Relaxed structures: HfTiO4

In HfTiO4, every Ti atom was replaced by Ge, Zr or Sn. Each began in the structure of HfTiO4, and the atoms and the lattice relaxed within its symmetry.

HfSnO4 (P21), held on the lattice of HfTiO4, relaxed in PBEsol (VASP):
{"group": "P2_1", "cell": {"a": 4.935, "b": 5.026, "c": 5.106, "beta": 99.58}, "sites": [["Hf", "2a", 0.2786, 0.4601, 0.4595], ["O", "2a", 0.0879, 0.1296, 0.5588], ["O", "2a", 0.0979, 0.3719, 0.0625], ["O", "2a", 0.4397, 0.7406, 0.7373], ["O", "2a", 0.4429, 0.7627, 0.2372], ["Sn", "2a", 0.2744, 0.0352, 0.9541]]}
